Relaxed structures: ZrSnS4

The amount of P in ZrSnS4 was varied, by putting it in place of one S atom (next to 2 Sn and 1 Zr) in cells of 24, 12 and 6 atoms. In each cell the atoms and the lattice relaxed.

P substituting for S (next to 2 Sn and 1 Zr) in ZrSnS4 (P2/m), 6.25% P, spin-polarized, relaxed in PBE+D3(BJ) (VASP):
24
Lattice="-5.5197 0 6.4095 5.7385 0 6.6224 -5.6291 7.2816 -0.1064" pbc="T T T"
S -1.503 1.821 0.918
S 1.468 0 2.123
S -4.217 3.717 2.08
Sn -5.793 5.463 3.007
Sn -0.164 1.819 3.113
S -1.428 3.713 4.38
P -1.339 0 4.468
S -4.146 5.49 5.292
S -4.007 1.842 5.361
S 1.484 1.791 5.398
Zr -5.544 3.708 6.337
Zr 0.085 3.573 6.443
Zr -5.43 0 6.461
Zr 0.327 0 6.732
S -1.394 5.461 7.434
S -6.887 5.498 7.523
S -1.258 1.783 7.63
S -4.108 3.565 8.596
S 1.764 0 8.812
Sn -5.401 5.445 9.737
Sn 0.228 1.837 9.844
S -1.186 0 10.857
S -1.319 3.569 10.896
S -3.897 5.44 11.877

P substituting for S (next to 2 Sn and 1 Zr) in ZrSnS4 (P2/m), 12.5% P, relaxed in PBE+D3(BJ) (VASP):
12
Lattice="-5.468 3.6605 -0.2246 5.468 3.6605 0.2246 -0.2415 3.6605 -6.5347" pbc="T T T"
Zr -0.028 7.321 -6.484
S -1.619 5.546 -5.545
S -1.619 9.096 -5.545
S 1.238 3.661 -4.398
S 1.256 7.321 -4.245
Sn -0.273 5.464 -3.313
Sn 5.195 5.517 -3.088
S -1.531 7.321 -2.086
P -1.566 3.661 -2.021
S 1.47 1.778 -1.12
S 1.47 5.543 -1.12
Zr -5.441 3.661 -0.242

P substituting for S (next to 2 Sn and 1 Zr) in ZrSnS4 (P2/m), 25% P, relaxed in PBE+D3(BJ) (VASP):
6
Lattice="0 3.6795 0 -5.197 0 -0.4518 0.4763 0 6.6982" pbc="T T T"
Zr -4.913 0 -0.386
S -1.259 1.84 0.963
S -3.718 0 1.853
Sn -0.104 1.84 3.245
P -1.114 0 4.78
S -3.292 1.84 4.935
